Relaxed structures: Rh2Au3Zn4

One point defect at a time was put into Rh2Au3Zn4: Rh-on-Au antisite (next to 6 Rh and 8 Zn); Au vacancy (next to 3 Au, 4 Rh and 7 Zn). The perfect cell has 36 atoms. Its lattice was held, and the atoms relaxed.

A neutral Rh-on-Au antisite (next to 6 Rh and 8 Zn) in Rh2Au3Zn4 (P-3m1), 36-atom cell, relaxed in r2SCAN:
{"group": "P-3m1", "cell": {"a": 8.592, "c": 8.307}, "sites": [["Au", "2d", "1/3", "2/3", 0.5758], ["Au", "3e", 0, 0.5, 0], ["Au", "6i", 0.1657, 0.3315, 0.4196], ["Rh", "1a", 0, 0, 0], ["Rh", "2d", "1/3", "2/3", 0.2021], ["Rh", "6i", 0.1685, 0.3371, 0.7902], ["Zn", "2c", 0, 0, 0.3095], ["Zn", "2d", "1/3", "2/3", 0.8896], ["Zn", "6i", 0.0015, 0.5007, 0.3237], ["Zn", "6i", 0.162, 0.3239, 0.1045]]}

A neutral Rh-on-Au antisite (next to 6 Rh and 8 Zn) in Rh2Au3Zn4 (P-3m1), 36-atom cell, relaxed in PBEsol:
{"group": "P-3m1", "cell": {"a": 8.566, "c": 8.205}, "sites": [["Au", "2d", "1/3", "2/3", 0.5743], ["Au", "3e", 0, 0.5, 0], ["Au", "6i", 0.1658, 0.3316, 0.421], ["Rh", "1a", 0, 0, 0], ["Rh", "2d", "1/3", "2/3", 0.2036], ["Rh", "6i", 0.1684, 0.3368, 0.7889], ["Zn", "2c", 0, 0, 0.3133], ["Zn", "2d", "1/3", "2/3", 0.8893], ["Zn", "6i", 0.0013, 0.5006, 0.3259], ["Zn", "6i", 0.1622, 0.3245, 0.1048]]}

A neutral Au vacancy (next to 3 Au, 4 Rh and 7 Zn) in Rh2Au3Zn4 (P-3m1), 36-atom cell, relaxed in r2SCAN:
{"group": "P3m1", "cell": {"a": 8.592, "c": 8.307}, "sites": [["Au", "1a", 0, 0, 0.5816], ["Au", "1c", "2/3", "1/3", 0.9904], ["Au", "3d", 0.0281, 0.514, 0.5582], ["Au", "3d", 0.1694, 0.3387, 0.0073], ["Au", "3d", 0.3317, 0.1658, 0.4211], ["Rh", "1a", 0, 0, 0.2127], ["Rh", "1b", "1/3", "2/3", 0.7995], ["Rh", "3d", 0.3333, 0.1666, 0.7926], ["Rh", "3d", 0.502, 0.004, 0.2016], ["Zn", "1a", 0, 0, 0.8978], ["Zn", "1b", "1/3", "2/3", 0.1366], ["Zn", "1c", "2/3", "1/3", 0.3166], ["Zn", "1c", "2/3", "1/3", 0.6617], ["Zn", "3d", 0.1666, 0.3332, 0.683], ["Zn", "3d", 0.184, 0.3681, 0.3412], ["Zn", "3d", 0.3302, 0.1651, 0.1085], ["Zn", "3d", 0.5001, 0.0002, 0.88]]}

A neutral Au vacancy (next to 3 Au, 4 Rh and 7 Zn) in Rh2Au3Zn4 (P-3m1), 36-atom cell, relaxed in PBEsol:
{"group": "P3m1", "cell": {"a": 8.566, "c": 8.205}, "sites": [["Au", "1b", "1/3", "2/3", 0.4203], ["Au", "1c", "2/3", "1/3", 0.0109], ["Au", "3d", 0.164, 0.3279, 0.9922], ["Au", "3d", 0.3026, 0.1513, 0.4432], ["Au", "3d", 0.5001, 0.0001, 0.5761], ["Rh", "1a", 0, 0, 0.2004], ["Rh", "1b", "1/3", "2/3", 0.7842], ["Rh", "3d", 0.3382, 0.1691, 0.7984], ["Rh", "3d", 0.5, 0, 0.2088], ["Zn", "1a", 0, 0, 0.8617], ["Zn", "1b", "1/3", "2/3", 0.1019], ["Zn", "1c", "2/3", "1/3", 0.3427], ["Zn", "1c", "2/3", "1/3", 0.6825], ["Zn", "3d", 0.0033, 0.5016, 0.8911], ["Zn", "3d", 0.1503, 0.3005, 0.6576], ["Zn", "3d", 0.1671, 0.3343, 0.3181], ["Zn", "3d", 0.3335, 0.1667, 0.1204]]}
